Computed properties of MoPd3Si5 (P3m1)

MoPd3Si5 was derived from MoNi3Si5 (P3m1; itself made from NiSi2 by substitution) by replacing Ni by Pd.

How was it computed?
r2SCAN: meta-GGA DFT (our DFT code), gave the structure
HSE06: hybrid DFT (our DFT code), at the r2SCAN geometry
PBEsol: plane-wave DFT (our DFT code), relaxed for itself
PET-OMat-S: machine-learned potential, relaxed for itself

Computing times, on virtual CPUs of a shared AMD EPYC server
Method | k-points | One run
r2SCAN (our DFT code) | 10×10×3 | 57 s on 1 CPU
r2SCAN (GPAW) | 10×10×3 | not given
PBEsol (our DFT code) | 10×10×3 | 31 s on 1 CPU
OFR2 (VASP) | 10×10×3 | not given
r2SCAN+rVV10 (our DFT code) | 10×10×3 | 39 s on 1 CPU
HSE06 (our DFT code) | 10×10×3 | 74 s on 6 CPUs
PET-OMat-S | n/a | under 1 s on 1 CPU
PBEsol+DMFT (w2dynamics) | 10×10×4 | not given
One run is the wall time to compute the 9-atom cell from scratch, at fixed geometry with those k-points, plus any analysis of its bands, orbitals and charges, which differs between methods. DMFT's k-points and times are for primitive cells, which can have fewer atoms, and one run covers its bands and all the iterations of its loop.

HSE06 tends to make a metal's bands too wide and its moments too large, so a GGA is often nearer to measurement. The density of states is a broadened average over interpolated bands, and can be 20% or more from the value at the Fermi level itself.

What does the calculation predict?
Property | Method and value
Formation energy (eV/atom) | r2SCAN gives −0.074, PBEsol gives −0.175, PET-OMat-S gives −0.114
Volume per atom (Å³) | r2SCAN gives 16.15, PBEsol gives 15.95, PET-OMat-S gives 16.36
Bulk modulus (GPa) | PET-OMat-S gives 129
Density of states at E_F (states/eV per atom) | r2SCAN gives 0.43, HSE06 gives 0.35, PBEsol gives 0.46

It has no band gap in r2SCAN. It has none in HSE06 either. Dynamical mean-field theory (PBEsol+DMFT in w2dynamics; U = 3.2 eV and J = 0.53 eV on Mo d; U = 5.1 eV and J = 0.7 eV on Pd d) describes the paramagnet at 600 K. Such results depend on U and J. The paramagnet is a Fermi liquid. It has a mass enhancement of 1.1 and no large unscreened d moment.

What is known of its stability?
At 0 K, PET-OMat-S finds a vibration that is very soft or unstable.

Where are the atoms?
The crystal is trigonal (P3m1). Its primitive cell in POSCAR format:
MoPd3Si5
1.0
3.9022 0 0
-1.9511 3.3794 0
0 0 11.0227
Si Pd Mo
5 3 1
Direct
0 0 0.7847
0.3333 0.6667 0.5541
0.6667 0.3333 0.4273
0 0 0.2398
0.3333 0.6667 0.0933
0 0 0.0258
0.6667 0.3333 0.6484
0.3333 0.6667 0.3265
0.6667 0.3333 0.9001